Relaxed structures from a DFT study of Sn on Ga's site in GaP (F-43m)

They can include metastable forms and reference structures, such as a clean host or a free molecule. Learned potentials proposed many of the starting structures, and made any amorphous part.

A periodic cell (Ga26P27Sn, charge +1), relaxed in DD-RSH-CAM:
54
Lattice="-8.178 0 8.178 0 8.178 8.178 -8.178 8.178 0" pbc="T T T"
Ga -2.758 2.76 0.019
Ga -5.431 5.429 0.029
Ga -2.747 0.019 2.749
Ga -5.447 2.72 2.728
Ga -8.149 5.431 2.748
Ga -2.726 5.441 2.729
Ga -0.02 2.757 2.758
Ga -5.422 8.148 2.756
P -4.089 4.082 4.091
P -6.811 6.813 4.099
P -9.536 9.536 4.094
Ga -5.432 0.022 5.431
Ga -8.159 2.756 5.422
Ga -0.027 5.428 5.429
Ga -2.757 8.15 5.418
Ga -5.448 5.444 5.453
Ga -10.899 5.464 5.455
Ga -8.176 8.177 5.46
Ga -10.904 10.9 5.45
Ga -5.46 10.904 5.459
P -6.817 4.09 6.818
P -9.54 6.818 6.818
P -4.093 6.815 6.815
P -12.262 9.538 6.819
P -6.815 9.54 6.817
P -9.541 12.259 6.817
Sn -8.178 0.025 8.175
Ga -5.423 2.753 8.159
Ga -2.747 5.431 8.154
Ga -8.177 5.46 8.177
Ga -10.898 8.179 8.18
Ga -5.458 8.178 8.178
Ga -8.177 10.899 8.178
P -9.536 4.091 9.538
P -12.258 6.812 9.544
P -6.817 6.817 9.54
P -9.539 9.541 9.54
P -4.089 9.536 9.537
P -12.264 12.272 9.549
P -6.813 12.257 9.544
P -14.918 9.607 9.621
P -9.59 14.934 9.595
Ga -5.454 5.465 10.899
Ga -8.179 8.18 10.898
Ga -10.897 10.903 10.896
P -9.541 6.813 12.259
P -6.818 9.54 12.263
P -12.268 9.556 12.266
P -14.983 12.275 12.27
P -9.547 12.274 12.263
P -12.268 14.993 12.27
P -9.621 9.61 14.916
P -14.938 14.929 14.939
P -12.272 12.277 14.984

A periodic cell (Ga26P27Sn, net moment 1 μB), relaxed in DD-RSH-CAM:
54
Lattice="-8.178 0 8.178 0 8.178 8.178 -8.178 8.178 0" pbc="T T T"
Ga -2.72 2.721 0.015
Ga -0.018 2.743 2.735
Ga -8.182 5.437 2.745
Ga -5.432 8.163 2.739
Ga -2.776 0.017 2.765
P -4.085 4.089 4.083
P -6.825 6.824 4.085
P -9.547 9.548 4.091
Ga -5.406 0.019 5.393
Ga -5.449 5.46 5.438
Ga -2.728 8.159 5.445
Ga -8.153 2.722 5.451
Ga -8.184 8.186 5.453
Ga -10.891 10.921 5.458
Ga -5.446 10.897 5.453
P -6.811 4.105 6.808
P -9.54 6.811 6.806
P -4.095 6.817 6.817
P -12.256 9.547 6.802
P -6.813 9.543 6.813
P -9.527 12.292 6.822
Ga -5.435 2.746 8.151
Ga -13.602 5.437 8.165
Ga -2.758 5.433 8.176
Ga -8.175 5.462 8.176
Ga -10.894 8.185 8.165
Ga -5.453 8.185 8.181
Ga -8.176 10.907 8.174
Sn -8.119 16.239 8.227
P -9.541 4.101 9.538
P -12.263 6.824 9.524
P -6.805 6.812 9.541
P -9.536 9.542 9.537
P -4.097 9.553 9.543
P -12.269 12.252 9.54
P -6.827 12.297 9.52
P -14.916 9.624 9.607
P -9.683 14.924 9.665
Ga -10.909 5.46 10.898
Ga -8.167 8.182 10.894
Ga -10.895 10.9 10.902
Ga -5.465 10.928 10.884
Ga -13.628 13.622 10.902
P -6.806 9.552 12.249
P -9.533 6.818 12.255
P -12.253 9.536 12.27
P -14.988 12.25 12.261
P -9.531 12.247 12.281
P -12.264 14.981 12.263
Ga -8.173 5.434 13.591
Ga -10.9 13.62 13.625
P -14.86 14.925 14.843
P -9.557 9.555 14.969
P -12.246 12.247 14.993

A periodic cell (Ga26P27Sn, charge -1), relaxed in DD-RSH-CAM:
54
Lattice="-8.178 0 8.178 0 8.178 8.178 -8.178 8.178 0" pbc="T T T"
Sn -7.715 7.695 0.458
P -6.861 6.861 4.043
P -4.123 4.126 4.055
P -9.581 9.565 4.068
Ga -2.749 2.768 5.428
Ga -5.496 5.501 5.406
Ga -8.208 8.206 5.435
P -6.832 4.117 6.782
P -9.559 6.828 6.798
P -4.114 6.831 6.79
P -12.285 9.567 6.776
P -6.833 9.556 6.803
P -9.559 12.307 6.799
Ga -5.437 2.799 8.139
Ga -10.921 8.206 8.15
Ga -2.801 5.444 8.165
Ga -8.191 5.466 8.165
Ga -5.469 8.19 8.168
Ga -8.198 10.928 8.159
P -9.571 4.116 9.525
P -6.822 6.817 9.535
P -12.312 6.859 9.496
P -9.554 9.557 9.525
P -4.13 9.585 9.523
P -12.264 12.251 9.544
P -6.866 12.346 9.489
P -14.874 9.77 9.654
P -9.803 14.903 9.688
Ga -5.51 10.972 10.847
Ga -8.215 2.795 10.917
Ga -5.464 5.44 10.895
Ga -10.948 5.499 10.861
Ga -13.608 8.236 10.926
Ga -8.188 8.19 10.889
Ga -2.841 8.217 10.93
Ga -10.901 10.905 10.93
Ga -8.249 13.625 10.922
P -9.564 6.83 12.243
P -6.834 9.586 12.227
P -12.202 9.527 12.33
P -14.991 12.247 12.274
P -9.525 12.205 12.336
P -12.278 14.974 12.257
Ga -5.424 8.221 13.516
Ga -8.191 5.444 13.559
Ga -13.604 10.902 13.635
Ga -10.909 13.603 13.625
Ga -10.809 8.207 13.725
Ga -8.201 10.809 13.721
P -14.84 14.902 14.73
P -12.194 12.201 15.009
P -9.343 9.346 15.191
Ga -10.811 10.806 16.335
Ga -13.607 13.62 16.284

A periodic cell (Ga26P27Sn, net moment 1 μB), relaxed in DD-RSH-CAM:
54
Lattice="-8.178 0 8.178 0 8.178 8.178 -8.178 8.178 0" pbc="T T T"
Ga -2.715 2.712 0.017
Sn -8.07 8.039 0.108
Ga -0.023 2.759 2.748
Ga -5.426 8.175 2.75
P -4.099 4.106 4.08
P -6.83 6.83 4.078
P -9.557 9.551 4.09
Ga -2.73 2.75 5.448
Ga -5.466 5.466 5.439
Ga -8.189 8.19 5.45
Ga -8.162 2.711 5.463
Ga -10.9 5.445 5.454
Ga -2.716 8.16 5.461
Ga -5.448 10.896 5.462
P -6.819 4.101 6.811
P -9.546 6.823 6.812
P -4.101 6.818 6.813
P -6.824 9.545 6.817
P -12.265 9.552 6.798
P -9.543 12.293 6.814
Ga -5.429 2.76 8.154
Ga -2.771 5.433 8.175
Ga -8.179 5.466 8.175
Ga -10.906 8.192 8.167
Ga -5.461 8.184 8.179
Ga -8.183 10.919 8.171
P -9.543 4.103 9.536
P -12.276 6.828 9.524
P -6.816 6.819 9.543
P -9.538 9.547 9.532
P -4.108 9.556 9.54
P -6.834 12.306 9.523
P -14.9 9.658 9.631
P -12.266 12.255 9.552
P -9.703 14.919 9.67
Ga -5.457 5.449 10.9
Ga -10.918 5.464 10.89
Ga -8.177 8.186 10.897
Ga -2.794 8.201 10.945
Ga -10.895 10.896 10.909
Ga -5.471 10.938 10.883
Ga -8.194 13.615 10.93
P -6.814 9.559 12.246
P -9.542 6.816 12.254
P -12.246 9.54 12.289
P -9.54 12.242 12.293
P -14.984 12.254 12.27
P -12.268 14.974 12.266
Ga -8.181 5.434 13.588
Ga -5.412 8.203 13.561
P -14.863 14.922 14.834
P -9.53 9.524 15.006
P -12.24 12.243 14.992
Ga -13.604 13.612 16.34
